Relaxed structures: C7H8O2Te

A uniaxial stress strained C7H8O2Te along [010]. Positive strain is tensile. The atoms and the rest of the lattice relaxed, so that the only stress is the imposed one.

C7H8O2Te (P-1), relaxed in HSE06+D3 (VASP):
{"group": "P-1", "cell": {"a": 7.911, "b": 8.027, "c": 8.086, "alpha": 116.12, "beta": 90.13, "gamma": 117.13}, "sites": [["C", "2i", 0.1967, 0.4666, 0.2912], ["C", "2i", 0.2293, 0.5167, 0.4942], ["C", "2i", 0.2472, 0.3696, 0.5394], ["C", "2i", 0.2578, 0.1873, 0.4289], ["C", "2i", 0.2717, 0.0752, 0.521], ["C", "2i", 0.272, 0.1567, 0.7077], ["C", "2i", 0.2896, 0.9502, 0.1405], ["H", "2i", 0.0811, 0.3, 0.1982], ["H", "2i", 0.1577, 0.5756, 0.28], ["H", "2i", 0.1722, 0.8009, 0.1289], ["H", "2i", 0.2773, 0.0832, 0.7904], ["H", "2i", 0.2795, 0.9303, 0.4465], ["H", "2i", 0.2889, 0.9313, 0.9987], ["H", "2i", 0.331, 0.4858, 0.2449], ["H", "2i", 0.4321, 0.9884, 0.2071], ["O", "2i", 0.2402, 0.6819, 0.6226], ["O", "2i", 0.2556, 0.1232, 0.2445], ["Te", "2i", 0.2597, 0.4325, 0.8158]]}

C7H8O2Te (P-1), relaxed in r2SCAN+rVV10 (our DFT code):
{"group": "P-1", "cell": {"a": 7.726, "b": 7.964, "c": 7.983, "alpha": 63.8, "beta": 89.98, "gamma": 62.09}, "sites": [["C", "2i", 0.1967, 0.5363, 0.2834], ["C", "2i", 0.2284, 0.4817, 0.4909], ["C", "2i", 0.2473, 0.6274, 0.5392], ["C", "2i", 0.2596, 0.8117, 0.4293], ["C", "2i", 0.268, 0.8416, 0.7131], ["C", "2i", 0.2706, 0.9244, 0.5239], ["C", "2i", 0.2954, 0.0519, 0.1406], ["H", "2i", 0.0748, 0.7061, 0.1898], ["H", "2i", 0.1607, 0.4256, 0.2692], ["H", "2i", 0.17, 0.203, 0.1275], ["H", "2i", 0.2711, 0.9152, 0.7981], ["H", "2i", 0.278, 0.0712, 0.4502], ["H", "2i", 0.2992, 0.0711, 0.9971], ["H", "2i", 0.3345, 0.5202, 0.2372], ["H", "2i", 0.4398, 0.0126, 0.2132], ["O", "2i", 0.2366, 0.3149, 0.6185], ["O", "2i", 0.2621, 0.8748, 0.2432], ["Te", "2i", 0.2563, 0.5619, 0.8207]]}

C7H8O2Te (P-1), -1.5% uniaxial strain along [010], relaxed in HSE06+D3 (VASP):
{"group": "P-1", "cell": {"a": 7.901, "b": 7.929, "c": 8.093, "alpha": 90.45, "beta": 115.38, "gamma": 117.15}, "sites": [["C", "2i", 0.0524, 0.7108, 0.8551], ["C", "2i", 0.0708, 0.272, 0.5234], ["C", "2i", 0.1519, 0.273, 0.7089], ["C", "2i", 0.1854, 0.2583, 0.4313], ["C", "2i", 0.3691, 0.2478, 0.5406], ["C", "2i", 0.4685, 0.1952, 0.293], ["C", "2i", 0.482, 0.7709, 0.5051], ["H", "2i", 0.0169, 0.5703, 0.7879], ["H", "2i", 0.0676, 0.7087, 0.9951], ["H", "2i", 0.0757, 0.7207, 0.55], ["H", "2i", 0.0762, 0.2782, 0.7911], ["H", "2i", 0.204, 0.83, 0.8685], ["H", "2i", 0.2997, 0.0816, 0.2013], ["H", "2i", 0.4233, 0.8466, 0.7193], ["H", "2i", 0.4912, 0.3297, 0.2472], ["O", "2i", 0.1226, 0.2562, 0.2483], ["O", "2i", 0.3156, 0.7598, 0.3779], ["Te", "2i", 0.4309, 0.2616, 0.8156]]}

C7H8O2Te (P-1), -1.5% uniaxial strain along [010], relaxed in rVV10 (our DFT code):
{"group": "P-1", "cell": {"a": 7.842, "b": 7.848, "c": 8.0, "alpha": 115.2, "beta": 90.22, "gamma": 118.62}, "sites": [["C", "2i", 0.1861, 0.4623, 0.282], ["C", "2i", 0.2264, 0.5174, 0.4892], ["C", "2i", 0.2479, 0.3695, 0.5361], ["C", "2i", 0.2573, 0.1822, 0.4253], ["C", "2i", 0.2715, 0.0666, 0.5191], ["C", "2i", 0.2747, 0.1489, 0.7086], ["C", "2i", 0.2886, 0.9405, 0.1337], ["H", "2i", 0.0727, 0.2857, 0.1889], ["H", "2i", 0.1357, 0.5648, 0.2676], ["H", "2i", 0.1657, 0.7847, 0.1224], ["H", "2i", 0.2774, 0.9176, 0.4444], ["H", "2i", 0.2804, 0.0724, 0.7924], ["H", "2i", 0.2885, 0.9229, 0.9904], ["H", "2i", 0.3254, 0.4955, 0.2355], ["H", "2i", 0.4347, 0.9836, 0.2042], ["O", "2i", 0.2399, 0.6889, 0.6185], ["O", "2i", 0.2545, 0.1191, 0.2378], ["Te", "2i", 0.2667, 0.4367, 0.8207]]}

C7H8O2Te (P-1), -1.5% uniaxial strain along [010], relaxed in r2SCAN+D3(BJ) (our DFT code):
{"group": "P-1", "cell": {"a": 7.817, "b": 7.848, "c": 8.021, "alpha": 115.52, "beta": 90.44, "gamma": 118.08}, "sites": [["C", "2i", 0.1906, 0.4608, 0.2838], ["C", "2i", 0.227, 0.5162, 0.4898], ["C", "2i", 0.2484, 0.3696, 0.5379], ["C", "2i", 0.2602, 0.1839, 0.4287], ["C", "2i", 0.2729, 0.1523, 0.7104], ["C", "2i", 0.2731, 0.0695, 0.5227], ["C", "2i", 0.2933, 0.9433, 0.142], ["H", "2i", 0.0765, 0.2865, 0.191], ["H", "2i", 0.1444, 0.5652, 0.2685], ["H", "2i", 0.1696, 0.7894, 0.1284], ["H", "2i", 0.2774, 0.0769, 0.7942], ["H", "2i", 0.2799, 0.9216, 0.4497], ["H", "2i", 0.2966, 0.9263, 0.0004], ["H", "2i", 0.329, 0.4889, 0.2395], ["H", "2i", 0.4364, 0.9828, 0.2138], ["O", "2i", 0.2371, 0.6848, 0.6165], ["O", "2i", 0.2605, 0.1214, 0.2442], ["Te", "2i", 0.2619, 0.4349, 0.8176]]}

C7H8O2Te (P-1), -1.5% uniaxial strain along [010], relaxed in r2SCAN+rVV10 (our DFT code):
{"group": "P-1", "cell": {"a": 7.77, "b": 7.838, "c": 7.991, "alpha": 115.51, "beta": 90.35, "gamma": 118.28}, "sites": [["C", "2i", 0.19, 0.4596, 0.2813], ["C", "2i", 0.2268, 0.5164, 0.4885], ["C", "2i", 0.2487, 0.3703, 0.5375], ["C", "2i", 0.2606, 0.1844, 0.4286], ["C", "2i", 0.2718, 0.1527, 0.7115], ["C", "2i", 0.2727, 0.0698, 0.5232], ["C", "2i", 0.2944, 0.9433, 0.1414], ["H", "2i", 0.0733, 0.2847, 0.1889], ["H", "2i", 0.1451, 0.5651, 0.2653], ["H", "2i", 0.1684, 0.7886, 0.1269], ["H", "2i", 0.2756, 0.0774, 0.7962], ["H", "2i", 0.2795, 0.9213, 0.4503], ["H", "2i", 0.2993, 0.9267, 0.9993], ["H", "2i", 0.329, 0.4855, 0.236], ["H", "2i", 0.438, 0.9825, 0.2144], ["O", "2i", 0.2367, 0.6854, 0.6152], ["O", "2i", 0.2619, 0.122, 0.2435], ["Te", "2i", 0.2613, 0.436, 0.8181]]}

C7H8O2Te (P-1), -0.75% uniaxial strain along [010], relaxed in HSE06+D3 (VASP):
{"group": "P-1", "cell": {"a": 7.907, "b": 7.962, "c": 8.095, "alpha": 115.69, "beta": 90.17, "gamma": 117.06}, "sites": [["C", "2i", 0.1974, 0.4682, 0.2935], ["C", "2i", 0.2294, 0.5176, 0.4956], ["C", "2i", 0.247, 0.3693, 0.5413], ["C", "2i", 0.2577, 0.1863, 0.4319], ["C", "2i", 0.2707, 0.0728, 0.5242], ["C", "2i", 0.2708, 0.154, 0.7099], ["C", "2i", 0.2904, 0.9494, 0.1455], ["H", "2i", 0.0807, 0.302, 0.2021], ["H", "2i", 0.1603, 0.5792, 0.2819], ["H", "2i", 0.1718, 0.7991, 0.1328], ["H", "2i", 0.2756, 0.0794, 0.7926], ["H", "2i", 0.2783, 0.9271, 0.4507], ["H", "2i", 0.2923, 0.9329, 0.0049], ["H", "2i", 0.331, 0.4852, 0.2466], ["H", "2i", 0.4315, 0.9857, 0.2126], ["O", "2i", 0.24, 0.6831, 0.623], ["O", "2i", 0.2563, 0.1231, 0.2486], ["Te", "2i", 0.2593, 0.4316, 0.8166]]}

C7H8O2Te (P-1), -0.75% uniaxial strain along [010], relaxed in rVV10 (our DFT code):
{"group": "P-1", "cell": {"a": 7.807, "b": 7.908, "c": 8.007, "alpha": 115.6, "beta": 90.07, "gamma": 118.31}, "sites": [["C", "2i", 0.1896, 0.4652, 0.284], ["C", "2i", 0.2274, 0.5191, 0.4912], ["C", "2i", 0.2472, 0.3709, 0.5372], ["C", "2i", 0.2567, 0.1842, 0.4256], ["C", "2i", 0.2703, 0.069, 0.5187], ["C", "2i", 0.2728, 0.1509, 0.7085], ["C", "2i", 0.2889, 0.9431, 0.1329], ["H", "2i", 0.073, 0.2913, 0.1904], ["H", "2i", 0.1443, 0.5713, 0.2706], ["H", "2i", 0.1661, 0.7891, 0.1218], ["H", "2i", 0.2761, 0.9205, 0.4431], ["H", "2i", 0.2782, 0.0749, 0.7919], ["H", "2i", 0.2885, 0.9248, 0.9893], ["H", "2i", 0.3284, 0.4922, 0.2368], ["H", "2i", 0.4353, 0.9855, 0.2029], ["O", "2i", 0.2402, 0.6896, 0.6211], ["O", "2i", 0.2546, 0.1212, 0.2379], ["Te", "2i", 0.2644, 0.4374, 0.8219]]}

C7H8O2Te (P-1), -0.75% uniaxial strain along [010], relaxed in r2SCAN+D3(BJ) (our DFT code):
{"group": "P-1", "cell": {"a": 7.796, "b": 7.908, "c": 8.014, "alpha": 115.82, "beta": 90.3, "gamma": 117.94}, "sites": [["C", "2i", 0.1939, 0.4624, 0.2842], ["C", "2i", 0.2276, 0.5167, 0.4904], ["C", "2i", 0.2473, 0.3703, 0.5383], ["C", "2i", 0.259, 0.1853, 0.4289], ["C", "2i", 0.2701, 0.1545, 0.7111], ["C", "2i", 0.271, 0.0718, 0.523], ["C", "2i", 0.2939, 0.9457, 0.1418], ["H", "2i", 0.077, 0.2904, 0.1907], ["H", "2i", 0.1524, 0.5696, 0.2695], ["H", "2i", 0.1704, 0.7931, 0.1282], ["H", "2i", 0.2739, 0.08, 0.7952], ["H", "2i", 0.278, 0.9245, 0.4497], ["H", "2i", 0.2975, 0.9279, 0.9997], ["H", "2i", 0.3319, 0.4855, 0.2397], ["H", "2i", 0.4373, 0.9856, 0.2141], ["O", "2i", 0.237, 0.6844, 0.6176], ["O", "2i", 0.2601, 0.1225, 0.2439], ["Te", "2i", 0.259, 0.4357, 0.8186]]}

C7H8O2Te (P-1), -0.75% uniaxial strain along [010], relaxed in r2SCAN+rVV10 (our DFT code):
{"group": "P-1", "cell": {"a": 7.743, "b": 7.898, "c": 7.985, "alpha": 115.81, "beta": 90.23, "gamma": 118.01}, "sites": [["C", "2i", 0.1942, 0.4615, 0.2817], ["C", "2i", 0.228, 0.5173, 0.4891], ["C", "2i", 0.248, 0.3714, 0.5382], ["C", "2i", 0.2601, 0.1863, 0.4293], ["C", "2i", 0.2691, 0.1555, 0.7129], ["C", "2i", 0.2713, 0.0726, 0.5242], ["C", "2i", 0.2956, 0.9456, 0.1419], ["H", "2i", 0.0743, 0.2895, 0.1889], ["H", "2i", 0.1547, 0.5703, 0.2662], ["H", "2i", 0.1698, 0.7928, 0.1278], ["H", "2i", 0.2722, 0.0812, 0.798], ["H", "2i", 0.2782, 0.9249, 0.4513], ["H", "2i", 0.3006, 0.9279, 0.9993], ["H", "2i", 0.3324, 0.4813, 0.2361], ["H", "2i", 0.4392, 0.9845, 0.2153], ["O", "2i", 0.2368, 0.6852, 0.616], ["O", "2i", 0.2624, 0.1234, 0.2438], ["Te", "2i", 0.258, 0.4371, 0.8193]]}

C7H8O2Te (P-1), +0.75% uniaxial strain along [010], relaxed in HSE06+D3 (VASP):
{"group": "P-1", "cell": {"a": 7.882, "b": 8.088, "c": 8.097, "alpha": 63.55, "beta": 89.76, "gamma": 63.08}, "sites": [["C", "2i", 0.2016, 0.5307, 0.2946], ["C", "2i", 0.2305, 0.4821, 0.4972], ["C", "2i", 0.246, 0.6293, 0.542], ["C", "2i", 0.2569, 0.811, 0.4316], ["C", "2i", 0.2682, 0.8408, 0.7104], ["C", "2i", 0.2693, 0.9224, 0.5239], ["C", "2i", 0.291, 0.0474, 0.1436], ["H", "2i", 0.0821, 0.6935, 0.2019], ["H", "2i", 0.1697, 0.4175, 0.2845], ["H", "2i", 0.173, 0.1952, 0.1318], ["H", "2i", 0.2726, 0.9135, 0.7934], ["H", "2i", 0.2773, 0.0667, 0.4493], ["H", "2i", 0.2919, 0.0664, 0.0019], ["H", "2i", 0.3346, 0.5192, 0.2471], ["H", "2i", 0.433, 0.0102, 0.2107], ["O", "2i", 0.2403, 0.318, 0.6257], ["O", "2i", 0.2561, 0.8753, 0.2474], ["Te", "2i", 0.2559, 0.5663, 0.8183]]}

C7H8O2Te (P-1), +0.75% uniaxial strain along [010], relaxed in rVV10 (our DFT code):
{"group": "P-1", "cell": {"a": 7.744, "b": 8.031, "c": 8.032, "alpha": 116.47, "beta": 117.59, "gamma": 90.01}, "sites": [["C", "2i", 0.1958, 0.2883, 0.4683], ["C", "2i", 0.229, 0.4951, 0.5198], ["C", "2i", 0.2465, 0.5396, 0.3721], ["C", "2i", 0.257, 0.4269, 0.187], ["C", "2i", 0.2708, 0.5195, 0.074], ["C", "2i", 0.2714, 0.7095, 0.1555], ["C", "2i", 0.2903, 0.1328, 0.946], ["H", "2i", 0.0747, 0.1928, 0.2993], ["H", "2i", 0.1581, 0.277, 0.5792], ["H", "2i", 0.1686, 0.1227, 0.7959], ["H", "2i", 0.2768, 0.7928, 0.0814], ["H", "2i", 0.2787, 0.4428, 0.9277], ["H", "2i", 0.2879, 0.9882, 0.9247], ["H", "2i", 0.3338, 0.241, 0.4862], ["H", "2i", 0.4379, 0.2022, 0.9882], ["O", "2i", 0.2404, 0.6264, 0.6885], ["O", "2i", 0.2552, 0.2387, 0.123], ["Te", "2i", 0.2605, 0.8244, 0.4384]]}

C7H8O2Te (P-1), +0.75% uniaxial strain along [010], relaxed in r2SCAN+D3(BJ) (our DFT code):
{"group": "P-1", "cell": {"a": 7.752, "b": 8.007, "c": 8.033, "alpha": 63.5, "beta": 62.49, "gamma": 89.94}, "sites": [["C", "2i", 0.2, 0.2858, 0.535], ["C", "2i", 0.2293, 0.4926, 0.4821], ["C", "2i", 0.2466, 0.5399, 0.6277], ["C", "2i", 0.2592, 0.4299, 0.8109], ["C", "2i", 0.2674, 0.7132, 0.8397], ["C", "2i", 0.2703, 0.5242, 0.9223], ["C", "2i", 0.2955, 0.1412, 0.0503], ["H", "2i", 0.0783, 0.1916, 0.7018], ["H", "2i", 0.1664, 0.2728, 0.4233], ["H", "2i", 0.1721, 0.1288, 0.199], ["H", "2i", 0.2706, 0.7978, 0.9122], ["H", "2i", 0.278, 0.4502, 0.0679], ["H", "2i", 0.2986, 0.9979, 0.0703], ["H", "2i", 0.3365, 0.2401, 0.5213], ["H", "2i", 0.4391, 0.2132, 0.0114], ["O", "2i", 0.2373, 0.6205, 0.3165], ["O", "2i", 0.2618, 0.244, 0.8743], ["Te", "2i", 0.2544, 0.8211, 0.5623]]}

C7H8O2Te (P-1), +0.75% uniaxial strain along [010], relaxed in r2SCAN+rVV10 (our DFT code):
{"group": "P-1", "cell": {"a": 7.709, "b": 7.983, "c": 8.022, "alpha": 63.5, "beta": 62.26, "gamma": 89.86}, "sites": [["C", "2i", 0.1993, 0.2831, 0.5367], ["C", "2i", 0.2291, 0.4908, 0.4824], ["C", "2i", 0.2469, 0.5393, 0.6274], ["C", "2i", 0.2597, 0.4297, 0.8108], ["C", "2i", 0.2665, 0.7143, 0.8391], ["C", "2i", 0.2704, 0.525, 0.922], ["C", "2i", 0.2969, 0.1411, 0.0507], ["H", "2i", 0.0751, 0.1893, 0.7042], ["H", "2i", 0.1673, 0.2695, 0.424], ["H", "2i", 0.1722, 0.1288, 0.2002], ["H", "2i", 0.2693, 0.8, 0.9113], ["H", "2i", 0.2784, 0.4514, 0.0679], ["H", "2i", 0.3003, 0.997, 0.0713], ["H", "2i", 0.3361, 0.2364, 0.5252], ["H", "2i", 0.4417, 0.214, 0.0108], ["O", "2i", 0.2367, 0.6187, 0.3164], ["O", "2i", 0.2628, 0.2433, 0.8746], ["Te", "2i", 0.2536, 0.8212, 0.5614]]}

C7H8O2Te (P-1), +1.5% uniaxial strain along [010], relaxed in HSE06+D3 (VASP):
{"group": "P-1", "cell": {"a": 7.881, "b": 8.089, "c": 8.15, "alpha": 63.25, "beta": 62.92, "gamma": 89.45}, "sites": [["C", "2i", 0.2024, 0.2935, 0.5327], ["C", "2i", 0.2305, 0.4967, 0.4834], ["C", "2i", 0.2456, 0.542, 0.6292], ["C", "2i", 0.2571, 0.4319, 0.8098], ["C", "2i", 0.267, 0.7118, 0.8378], ["C", "2i", 0.2693, 0.5249, 0.9195], ["C", "2i", 0.2922, 0.1434, 0.0461], ["H", "2i", 0.0811, 0.201, 0.6941], ["H", "2i", 0.1731, 0.2836, 0.4188], ["H", "2i", 0.1747, 0.1328, 0.1927], ["H", "2i", 0.2715, 0.7956, 0.9088], ["H", "2i", 0.2779, 0.4505, 0.0629], ["H", "2i", 0.2922, 0.0008, 0.0668], ["H", "2i", 0.3347, 0.2452, 0.5241], ["H", "2i", 0.4348, 0.2103, 0.0076], ["O", "2i", 0.2398, 0.6254, 0.3199], ["O", "2i", 0.2568, 0.247, 0.8749], ["Te", "2i", 0.2536, 0.8191, 0.5654]]}

C7H8O2Te (P-1), +1.5% uniaxial strain along [010], relaxed in rVV10 (our DFT code):
{"group": "P-1", "cell": {"a": 7.728, "b": 8.037, "c": 8.094, "alpha": 63.16, "beta": 62.51, "gamma": 89.82}, "sites": [["C", "2i", 0.1976, 0.2893, 0.5316], ["C", "2i", 0.2293, 0.4963, 0.4806], ["C", "2i", 0.2459, 0.5402, 0.6279], ["C", "2i", 0.2567, 0.427, 0.8121], ["C", "2i", 0.2703, 0.5192, 0.9241], ["C", "2i", 0.2704, 0.7097, 0.8426], ["C", "2i", 0.2908, 0.132, 0.0526], ["H", "2i", 0.0749, 0.1933, 0.6988], ["H", "2i", 0.1625, 0.279, 0.4194], ["H", "2i", 0.1694, 0.1222, 0.2015], ["H", "2i", 0.2758, 0.7929, 0.9158], ["H", "2i", 0.2785, 0.4419, 0.0697], ["H", "2i", 0.2881, 0.987, 0.0748], ["H", "2i", 0.3352, 0.2417, 0.5166], ["H", "2i", 0.4388, 0.2014, 0.0102], ["O", "2i", 0.2402, 0.6282, 0.3128], ["O", "2i", 0.2552, 0.2384, 0.8765], ["Te", "2i", 0.2587, 0.8253, 0.5615]]}

C7H8O2Te (P-1), +1.5% uniaxial strain along [010], relaxed in r2SCAN+D3(BJ) (our DFT code):
{"group": "P-1", "cell": {"a": 7.741, "b": 8.007, "c": 8.095, "alpha": 63.17, "beta": 62.53, "gamma": 89.76}, "sites": [["C", "2i", 0.2019, 0.2864, 0.5347], ["C", "2i", 0.2297, 0.4934, 0.4823], ["C", "2i", 0.246, 0.5404, 0.6273], ["C", "2i", 0.2587, 0.43, 0.8098], ["C", "2i", 0.2662, 0.7139, 0.8371], ["C", "2i", 0.2695, 0.5245, 0.92], ["C", "2i", 0.2958, 0.1408, 0.0487], ["H", "2i", 0.0785, 0.1916, 0.6998], ["H", "2i", 0.1714, 0.2743, 0.4217], ["H", "2i", 0.1727, 0.1288, 0.1963], ["H", "2i", 0.2694, 0.7989, 0.9085], ["H", "2i", 0.2774, 0.4502, 0.0649], ["H", "2i", 0.2985, 0.997, 0.0699], ["H", "2i", 0.3378, 0.2402, 0.5242], ["H", "2i", 0.4398, 0.2128, 0.0093], ["O", "2i", 0.2372, 0.6218, 0.3176], ["O", "2i", 0.2615, 0.2437, 0.8738], ["Te", "2i", 0.2528, 0.8221, 0.5613]]}

C7H8O2Te (P-1), +1.5% uniaxial strain along [010], relaxed in r2SCAN+rVV10 (our DFT code):
{"group": "P-1", "cell": {"a": 7.691, "b": 7.985, "c": 8.084, "alpha": 63.19, "beta": 62.35, "gamma": 89.67}, "sites": [["C", "2i", 0.2011, 0.2843, 0.5355], ["C", "2i", 0.2294, 0.4922, 0.4819], ["C", "2i", 0.2462, 0.5401, 0.6264], ["C", "2i", 0.2591, 0.43, 0.8091], ["C", "2i", 0.2658, 0.7152, 0.8359], ["C", "2i", 0.2698, 0.5254, 0.9191], ["C", "2i", 0.2966, 0.1405, 0.0487], ["H", "2i", 0.0751, 0.19, 0.7009], ["H", "2i", 0.1721, 0.2717, 0.4214], ["H", "2i", 0.1723, 0.1288, 0.1969], ["H", "2i", 0.2686, 0.8009, 0.9072], ["H", "2i", 0.2775, 0.4512, 0.0645], ["H", "2i", 0.2995, 0.9959, 0.0703], ["H", "2i", 0.3374, 0.2371, 0.5272], ["H", "2i", 0.442, 0.2133, 0.0084], ["O", "2i", 0.2368, 0.6206, 0.3168], ["O", "2i", 0.262, 0.2431, 0.8735], ["Te", "2i", 0.2525, 0.8225, 0.5599]]}

C7H8O2Te (P-1), +1.5% uniaxial strain along [010], other dimensions held, relaxed in HSE06+D3 (VASP) (doubtful: a control may not isolate what it is meant to, or may not be quite as described):
{"group": "P-1", "cell": {"a": 7.908, "b": 8.092, "c": 8.154, "alpha": 63.63, "beta": 62.68, "gamma": 89.84}, "sites": [["C", "2i", 0.2005, 0.2907, 0.5341], ["C", "2i", 0.23, 0.4937, 0.4845], ["C", "2i", 0.2459, 0.5399, 0.6295], ["C", "2i", 0.2571, 0.431, 0.8095], ["C", "2i", 0.2689, 0.7114, 0.8363], ["C", "2i", 0.2703, 0.5249, 0.9182], ["C", "2i", 0.2918, 0.1442, 0.0446], ["H", "2i", 0.0785, 0.1987, 0.6957], ["H", "2i", 0.1715, 0.2801, 0.4205], ["H", "2i", 0.1748, 0.1336, 0.1919], ["H", "2i", 0.2741, 0.7958, 0.9067], ["H", "2i", 0.2786, 0.4515, 0.0611], ["H", "2i", 0.2911, 0.0018, 0.0652], ["H", "2i", 0.3321, 0.2425, 0.5255], ["H", "2i", 0.4349, 0.2118, 0.0044], ["O", "2i", 0.2401, 0.6217, 0.3213], ["O", "2i", 0.2559, 0.2464, 0.8748], ["Te", "2i", 0.2554, 0.8167, 0.5651]]}

C7H8O2Te (P-1), +1.5% uniaxial strain along [010], other dimensions held, relaxed in rVV10 (our DFT code):
{"group": "P-1", "cell": {"a": 7.798, "b": 8.032, "c": 8.097, "alpha": 63.62, "beta": 61.69, "gamma": 89.64}, "sites": [["C", "2i", 0.1962, 0.2851, 0.5339], ["C", "2i", 0.2286, 0.4922, 0.482], ["C", "2i", 0.2453, 0.5377, 0.6282], ["C", "2i", 0.2558, 0.4263, 0.8117], ["C", "2i", 0.2688, 0.52, 0.9231], ["C", "2i", 0.2688, 0.7098, 0.8414], ["C", "2i", 0.2917, 0.1339, 0.0498], ["H", "2i", 0.0736, 0.1904, 0.7023], ["H", "2i", 0.161, 0.2735, 0.423], ["H", "2i", 0.1709, 0.1241, 0.2007], ["H", "2i", 0.2741, 0.7941, 0.9139], ["H", "2i", 0.276, 0.4442, 0.0685], ["H", "2i", 0.2898, 0.9893, 0.0712], ["H", "2i", 0.3334, 0.2375, 0.517], ["H", "2i", 0.4397, 0.2043, 0.0043], ["O", "2i", 0.2397, 0.6225, 0.3145], ["O", "2i", 0.2547, 0.2381, 0.876], ["Te", "2i", 0.2579, 0.8226, 0.5612]]}

C7H8O2Te (P-1), +1.5% uniaxial strain along [010], other dimensions held, relaxed in r2SCAN+D3(BJ) (our DFT code):
{"group": "P-1", "cell": {"a": 7.783, "b": 8.034, "c": 8.098, "alpha": 63.51, "beta": 62.05, "gamma": 89.72}, "sites": [["C", "2i", 0.2009, 0.2867, 0.5347], ["C", "2i", 0.2296, 0.4927, 0.4822], ["C", "2i", 0.2463, 0.5402, 0.6267], ["C", "2i", 0.2583, 0.431, 0.8088], ["C", "2i", 0.2668, 0.7142, 0.8358], ["C", "2i", 0.2693, 0.5258, 0.9186], ["C", "2i", 0.295, 0.1437, 0.0465], ["H", "2i", 0.0769, 0.1932, 0.7001], ["H", "2i", 0.1709, 0.2742, 0.4218], ["H", "2i", 0.1723, 0.1315, 0.1953], ["H", "2i", 0.2702, 0.7992, 0.907], ["H", "2i", 0.2764, 0.4523, 0.0635], ["H", "2i", 0.298, 0.0008, 0.0666], ["H", "2i", 0.3361, 0.2401, 0.5239], ["H", "2i", 0.4391, 0.2157, 0.0056], ["O", "2i", 0.2375, 0.6201, 0.3178], ["O", "2i", 0.2602, 0.2455, 0.8729], ["Te", "2i", 0.2543, 0.8208, 0.5604]]}

C7H8O2Te (P-1), +1.5% uniaxial strain along [010], other dimensions held, relaxed in r2SCAN+rVV10 (our DFT code):
{"group": "P-1", "cell": {"a": 7.741, "b": 8.011, "c": 8.087, "alpha": 63.46, "beta": 61.87, "gamma": 89.59}, "sites": [["C", "2i", 0.2002, 0.2863, 0.5348], ["C", "2i", 0.229, 0.4929, 0.482], ["C", "2i", 0.246, 0.5405, 0.6266], ["C", "2i", 0.2579, 0.4307, 0.8091], ["C", "2i", 0.267, 0.7148, 0.836], ["C", "2i", 0.2691, 0.5256, 0.9191], ["C", "2i", 0.295, 0.1422, 0.0468], ["H", "2i", 0.0745, 0.1925, 0.7009], ["H", "2i", 0.1708, 0.2739, 0.4211], ["H", "2i", 0.1715, 0.1302, 0.1965], ["H", "2i", 0.2704, 0.8002, 0.9074], ["H", "2i", 0.2761, 0.4515, 0.0645], ["H", "2i", 0.2976, 0.9986, 0.0673], ["H", "2i", 0.3361, 0.2391, 0.5246], ["H", "2i", 0.4405, 0.2144, 0.0048], ["O", "2i", 0.2368, 0.6209, 0.3173], ["O", "2i", 0.2594, 0.2444, 0.8733], ["Te", "2i", 0.2548, 0.822, 0.5599]]}
